Crystal record: HfZr2N (C2)

This crystal was modelled from Hf3N (P6322) by replacing 66.7% of the Hf by Zr in an ordered pattern.

Our DFT code relaxed the cell in r2SCAN, with our DFT code's soft PAW datasets, plane waves to 500 eV, Gaussian smearing of 0.1 eV. A copy was also relaxed with the hybrid HSE06 (our DFT code) and PBEsol (our DFT code).

Computing times, on virtual CPUs of a shared AMD EPYC server
Method | k-points | One run
r2SCAN (our DFT code) | 8×8×8 | 3.3 min on 1 CPU
PBEsol (our DFT code) | 8×8×8 | 2.2 min on 1 CPU
OFR2 (VASP) | 8×8×8 | not given
r2SCAN+SOC (our DFT code) | 8×8×8 | 2.1 min on 6 CPUs
HSE06 (our DFT code) | 7×7×7 | 94 s on 8 CPUs
HSE12s (our DFT code) | 7×7×7 | 1.8 min on 8 CPUs
One run is the wall time to compute the 8-atom cell from scratch, at fixed geometry with those k-points, plus any analysis of its bands, orbitals and charges, which differs between methods.

HSE06 tends to make a metal's bands too wide and its moments too large, so a GGA is often nearer to measurement. The density of states is a broadened average over interpolated bands, and can be 20% or more from the value at the Fermi level itself.

Property | Method and value
Formation energy (eV/atom) | r2SCAN gives −1.049, HSE06 gives −1.021, PBEsol gives −1.029
Volume per atom (Å³) | r2SCAN gives 18.00, HSE06 gives 17.91, PBEsol gives 17.49
Bulk modulus (GPa) | PBEsol gives 149
Density of states within 0.4 eV of E_F (states/eV per atom) | r2SCAN gives 0.57, HSE06 gives 0.35, PBEsol gives 0.68
Shear modulus (GPa) | PBEsol gives 70
Debye temperature from elasticity (K) | PBEsol gives 359

It has no band gap in r2SCAN, and the states at the Fermi level are mainly Zr d and Hf d. It has none in HSE06 or HSE12s either.

At 0 K, r2SCAN finds no imaginary vibration at the zone centre.

data_HfZr2N
_symmetry_space_group_name_H-M 'C2'
_symmetry_Int_Tables_number 5
_cell_length_a 5.609
_cell_length_b 9.79
_cell_length_c 5.245
_cell_angle_alpha 90
_cell_angle_beta 90.79
_cell_angle_gamma 90
loop_
_atom_site_label
_atom_site_fract_x
_atom_site_fract_y
_atom_site_fract_z
N1 0 0.3318 0.5
N2 0 0.6662 0
Zr1 0.3452 0.0009 0.2514
Hf1 0.1741 0.1748 0.75
Zr2 0.3241 0.3253 0.2488